Relaxed structures: Ti2PtPd

One point defect at a time was put into Ti2PtPd: Ti vacancy; Pt-on-Ti antisite; O interstitial. The perfect cell has 32 atoms. Its lattice was held, and the atoms relaxed.

Ti2PtPd (Cmmm), relaxed in PBEsol:
{"group": "Cmmm", "cell": {"a": 5.586, "b": 7.672, "c": 2.791}, "sites": [["Pd", "2c", 0, 0.5, 0.5], ["Pt", "2d", 0, 0, 0.5], ["Ti", "4e", 0.25, 0.25, 0]]}

A neutral Ti vacancy in Ti2PtPd (Cmmm), 32-atom cell, relaxed in r2SCAN:
{"group": "C2/m", "cell": {"a": 11.278, "b": 11.275, "c": 9.536, "beta": 126.25}, "sites": [["Pd", "8j", 0.0029, 0.3758, 0.7531], ["Pd", "8j", 0.0041, 0.1244, 0.2596], ["Pt", "8j", 0.2438, 0.1247, 0.738], ["Pt", "8j", 0.2454, 0.1252, 0.2427], ["Ti", "2a", 0, 0, 0], ["Ti", "2b", 0, 0.5, 0], ["Ti", "2c", 0, 0, 0.5], ["Ti", "4e", 0.25, 0.25, 0], ["Ti", "4f", 0.25, 0.25, 0.5], ["Ti", "4g", 0, 0.2525, 0], ["Ti", "4h", 0, 0.2717, 0.5], ["Ti", "4i", 0.2281, 0.5, 0.4997], ["Ti", "4i", 0.2479, 0, 0.9946]]}

A neutral Ti vacancy in Ti2PtPd (Cmmm), 32-atom cell, relaxed in PBEsol:
{"group": "C2/m", "cell": {"a": 11.172, "b": 11.165, "c": 9.49, "beta": 126.06}, "sites": [["Pd", "8j", 0.0027, 0.3758, 0.7529], ["Pd", "8j", 0.0032, 0.1245, 0.2579], ["Pt", "8j", 0.2451, 0.1247, 0.7406], ["Pt", "8j", 0.2466, 0.1249, 0.2442], ["Ti", "2a", 0, 0, 0], ["Ti", "2b", 0, 0.5, 0], ["Ti", "2c", 0, 0, 0.5], ["Ti", "4e", 0.25, 0.25, 0], ["Ti", "4f", 0.25, 0.25, 0.5], ["Ti", "4g", 0, 0.2516, 0], ["Ti", "4h", 0, 0.2696, 0.5], ["Ti", "4i", 0.2305, 0.5, 0.4997], ["Ti", "4i", 0.2483, 0, 0.9953]]}

A neutral Pt-on-Ti antisite in Ti2PtPd (Cmmm), 32-atom cell, relaxed in r2SCAN:
{"group": "C2/m", "cell": {"a": 11.278, "b": 11.275, "c": 9.536, "beta": 126.25}, "sites": [["Pd", "8j", 0.0022, 0.3747, 0.755], ["Pd", "8j", 0.0032, 0.1243, 0.2571], ["Pt", "2d", 0, 0.5, 0.5], ["Pt", "8j", 0.2447, 0.1247, 0.7408], ["Pt", "8j", 0.2454, 0.1252, 0.2415], ["Ti", "2a", 0, 0, 0], ["Ti", "2b", 0, 0.5, 0], ["Ti", "2c", 0, 0, 0.5], ["Ti", "4e", 0.25, 0.25, 0], ["Ti", "4f", 0.25, 0.25, 0.5], ["Ti", "4g", 0, 0.2508, 0], ["Ti", "4h", 0, 0.2619, 0.5], ["Ti", "4i", 0.2379, 0.5, 0.4997], ["Ti", "4i", 0.2468, 0, 0.9906]]}

A neutral Pt-on-Ti antisite in Ti2PtPd (Cmmm), 32-atom cell, relaxed in PBEsol:
{"group": "C2/m", "cell": {"a": 11.172, "b": 11.165, "c": 9.49, "beta": 126.06}, "sites": [["Pd", "8j", 0.002, 0.3749, 0.7542], ["Pd", "8j", 0.0026, 0.1245, 0.2559], ["Pt", "2d", 0, 0.5, 0.5], ["Pt", "8j", 0.246, 0.1248, 0.7429], ["Pt", "8j", 0.2465, 0.1251, 0.2435], ["Ti", "2a", 0, 0, 0], ["Ti", "2b", 0, 0.5, 0], ["Ti", "2c", 0, 0, 0.5], ["Ti", "4e", 0.25, 0.25, 0], ["Ti", "4f", 0.25, 0.25, 0.5], ["Ti", "4g", 0, 0.2505, 0], ["Ti", "4h", 0, 0.2603, 0.5], ["Ti", "4i", 0.2395, 0.5, 0.4996], ["Ti", "4i", 0.2468, 0, 0.9914]]}

A neutral O interstitial in Ti2PtPd (Cmmm), 32-atom cell, relaxed in r2SCAN:
{"group": "Fmm2", "cell": {"a": 11.275, "b": 11.278, "c": 15.379}, "sites": [["O", "4a", 0, 0, 0.2486], ["Pd", "4a", 0, 0, 0.3927], ["Pd", "4a", 0, 0, 0.8716], ["Pd", "8b", 0.25, 0.25, 0.1253], ["Pd", "8c", 0, 0.2493, 0.1263], ["Pd", "8d", 0.2497, 0, 0.3747], ["Pt", "4a", 0, 0, 0.103], ["Pt", "4a", 0, 0, 0.6291], ["Pt", "8b", 0.25, 0.25, 0.3737], ["Pt", "8c", 0, 0.2499, 0.8756], ["Pt", "8d", 0.2496, 0, 0.1255], ["Ti", "16e", 0.1247, 0.1257, 0.5033], ["Ti", "16e", 0.125, 0.1249, 0.7501], ["Ti", "16e", 0.1261, 0.1262, 0.2505], ["Ti", "16e", 0.1276, 0.1266, 0.9968]]}

A neutral O interstitial in Ti2PtPd (Cmmm), 32-atom cell, relaxed in PBEsol:
{"group": "Fmm2", "cell": {"a": 11.165, "b": 11.172, "c": 15.344}, "sites": [["O", "4a", 0, 0, 0.2495], ["Pd", "4a", 0, 0, 0.3915], ["Pd", "4a", 0, 0, 0.8727], ["Pd", "8b", 0.25, 0.25, 0.1257], ["Pd", "8c", 0, 0.2494, 0.1256], ["Pd", "8d", 0.2497, 0, 0.375], ["Pt", "4a", 0, 0, 0.1058], ["Pt", "4a", 0, 0, 0.6274], ["Pt", "8b", 0.25, 0.25, 0.3738], ["Pt", "8c", 0, 0.25, 0.3756], ["Pt", "8d", 0.2496, 0, 0.125], ["Ti", "16e", 0.1243, 0.1242, 0.7501], ["Ti", "16e", 0.1252, 0.1259, 0.5027], ["Ti", "16e", 0.1266, 0.1267, 0.2503], ["Ti", "16e", 0.1269, 0.1262, 0.9972]]}
